Monoclinic PdNiCu3 from first principles

PdNiCu3 was modelled from PdAuCu3 (C2/c) by replacing Au by Ni.

The geometry is from r2SCAN (our DFT code, 500 eV cutoff) under symmetry constraints. Single-point runs followed with the hybrid HSE06 (our DFT code). Values from PBEsol (our DFT code) and the machine-learned potential MACE-MPA-0 follow a separate relaxation.

Computing times, on virtual CPUs of a shared AMD EPYC server
Method | k-points | One run
r2SCAN (our DFT code) | 8×8×8 | 3.3 min on 1 CPU
r2SCAN (VASP) | 8×8×8 | not given
PBEsol (our DFT code) | 8×8×8 | 2 min on 1 CPU
r2SCAN+rVV10 (our DFT code) | 8×8×8 | 72 s on 2 CPUs
HSE06 (our DFT code) | 8×8×8 | 1.7 min on 16 CPUs
HSE12 (our DFT code) | 8×8×8 | 1.9 min on 16 CPUs
MACE-MPA-0 | n/a | under 1 s on 1 CPU
PBEsol+DMFT (w2dynamics) | 8×8×8 | not given
One run is the wall time to compute the 10-atom cell from scratch, at fixed geometry with those k-points, plus any analysis of its bands, orbitals and charges, which differs between methods. DMFT's k-points and times are for primitive cells, which can have fewer atoms, and one run covers its bands and all the iterations of its loop.

The properties listed below are for a state with no moment on Ni. HSE06 tends to make a metal's bands too wide and its moments too large, so a GGA is often nearer to measurement. The density of states is a broadened average over interpolated bands, and can be 20% or more from the value at the Fermi level itself.

The crystal is monoclinic, C2/c (No. 15), with a = 4.453 Å, b = 12.794 Å, c = 4.459 Å, β = 109.5°. Its sites are Cu 4e (0, 0.4527, 1/4), 4e (0, 0.2507, 1/4), 4e (0, 0.0509, 1/4); Pd 4e (0, 0.1510, 3/4); Ni 4e (0, 0.6464, 1/4).

At 0 K, PBEsol finds no imaginary vibration at the zone centre.

Property | r2SCAN | HSE06 | PBEsol | MACE-MPA-0
Formation energy (eV/atom) | −0.006 | n/a | −0.017 | −0.022
Volume per atom (Å³) | 11.97 | n/a | 11.82 | 12.53
Bulk modulus (GPa) | n/a | n/a | n/a | 150
Density of states at E_F (states/eV per atom) | 0.56 | 0.35 | 0.61 | n/a
Highest phonon at Γ (cm⁻¹) | n/a | n/a | 275 | 240

It has no band gap in r2SCAN. It has none in HSE06 or HSE12 either. Dynamical mean-field theory (PBEsol+DMFT in w2dynamics; U = 8.5 eV and J = 0.93 eV on Ni d; U = 5.1 eV and J = 0.7 eV on Pd d) describes the paramagnet at 600 K. Such results depend on U and J. The paramagnet is a Fermi liquid. It has a mass enhancement of 1.8 and no large unscreened d moment.